Crystal record: CaZn5O6 (C222)

CaZn5O6 was derived from MgZn5O6 (C222; itself made from ZnO by substitution) by replacing Mg by Ca.

Method
The DFT code relaxed the cell in r2SCAN, with the DFT code's soft PAW datasets, plane waves to 500 eV, Gaussian smearing of 0.02 eV. That geometry also served for the hybrid HSE06.

Computing times, on virtual CPUs of a shared AMD EPYC server
Method | k-points | One run
r2SCAN | 6×6×6 | 79 s on 1 CPU
r2SCAN+D3(BJ)-ATM | 6×6×6 | 40 s on 1 CPU
HSE06 | 4×4×3 | 70 s on 1 CPU
RS-DDH+SOC | 4×4×3 | 3.2 min on 4 CPUs
One run is the wall time to compute the 12-atom cell from scratch, at fixed geometry with those k-points, plus any analysis of its bands, orbitals and charges, which differs between methods. One run of RS-DDH+SOC leaves out the run for its permittivity.

For the thermal conductivity, force constants were fitted to randomly displaced supercells, with k-meshes of their own, for the phonons' Boltzmann equation with three-phonon, four-phonon and isotope scattering. The crystal is perfect, ordered and at its 0 K volume, and conduction and scattering by electrons are left out. With r2SCAN or PBEsol, half of about 90 measured crystals came within a fifth and nine in ten within a factor of 2, not counting the softest and most anharmonic, for which no value is given. A random alloy can conduct several times less than an ordered one, and tens of times less if its masses differ widely. A learned potential lacks long-range dipole forces, and is typically 10 to 25% from DFT.

Structure
The crystal is orthorhombic (C222). Its primitive cell in fractional coordinates:
a, b, c = 7.297, 7.297, 4.665 Å; α, β, γ = 90°, 90°, 142.63°
O 0 0.5 0.2566
O 0.3616 0.1772 0.2276
O 0.6384 0.8228 0.2276
O 0.5 0 0.7434
O 0.8228 0.6384 0.7724
O 0.1772 0.3616 0.7724
Ca 0 0 0.5
Zn 0.8272 0.1728 0
Zn 0.1728 0.8272 0
Zn 0.5 0.5 0
Zn 0.3304 0.6696 0.5
Zn 0.6696 0.3304 0.5

Properties
Band gap (eV): r2SCAN gives 1.66, HSE06 gives 2.89
Formation energy (eV/atom): r2SCAN gives −1.835
Volume per atom (Å³): r2SCAN gives 12.56
Mean lattice thermal conductivity at 300 K (W/(m K)): r2SCAN gives 17.8

In r2SCAN the gap is direct; the valence edge is mainly O p and Zn d; the conduction edge is mainly Zn s and O s.

Stability
At 0 K, r2SCAN finds no imaginary vibration at the zone centre.